Crystal record: MgCuSb2 (P4/nmm)

This crystal was modelled from CaMnSb2 (P4/nmm) by replacing Mn by Cu, then replacing Ca by Mg.

How was it computed?
r2SCAN: meta-GGA DFT (VASP), gave the structure
PBEsol: plane-wave DFT (GPAW), relaxed for itself
PET-OMat-S: machine-learned potential, relaxed for itself
OFR2: meta-GGA DFT (VASP), relaxed for itself

Computing times, on virtual CPUs of a shared Intel Xeon server
Method | k-points | One run
r2SCAN (VASP) | 8×8×4 | not given
PBEsol (GPAW) | 8×8×4 | 2 min on 4 CPUs
OFR2 (VASP) | 8×8×4 | not given
PET-OMat-S | n/a | under 1 s on 1 CPU
One run is the wall time to compute the 8-atom cell from scratch, at fixed geometry with those k-points, plus any analysis of its bands, orbitals and charges, which differs between methods.

A machine-learned potential finds that this structure, once disturbed, distorts and gains at least 88 meV per atom. OFR2 is an orbital-free form of r2SCAN, made for metals, which takes the density's Laplacian in place of the kinetic energy density. The density of states is a broadened average over interpolated bands, and can be 20% or more from the value at the Fermi level itself.

Where are the atoms?
The crystal is tetragonal (P4/nmm). Its primitive cell in fractional coordinates:
a, b, c = 4.251, 4.251, 9.661 Å; α, β, γ = 90°, 90°, 90°
Mg 0.5 0 0.2255
Mg 0 0.5 0.7745
Cu 0 0 0
Cu 0.5 0.5 0
Sb 0 0 0.5
Sb 0.5 0.5 0.5
Sb 0.5 0 0.8352
Sb 0 0.5 0.1648

What is known of its stability?
At 0 K, PET-OMat-S finds it unstable, with imaginary vibration at the zone centre (down to 48i cm⁻¹).

What does the calculation predict?
Formation energy (eV/atom): r2SCAN gives −0.020, PBEsol gives −0.055, PET-OMat-S gives −0.042
Volume per atom (Å³): r2SCAN gives 21.82, PBEsol gives 21.03, PET-OMat-S gives 21.95, OFR2 gives 21.23
Density of states at E_F (states/eV per atom): r2SCAN gives 0.41, PBEsol gives 0.43, OFR2 gives 0.43

It has no band gap in r2SCAN, and the states at the Fermi level are mainly Sb p and Cu d.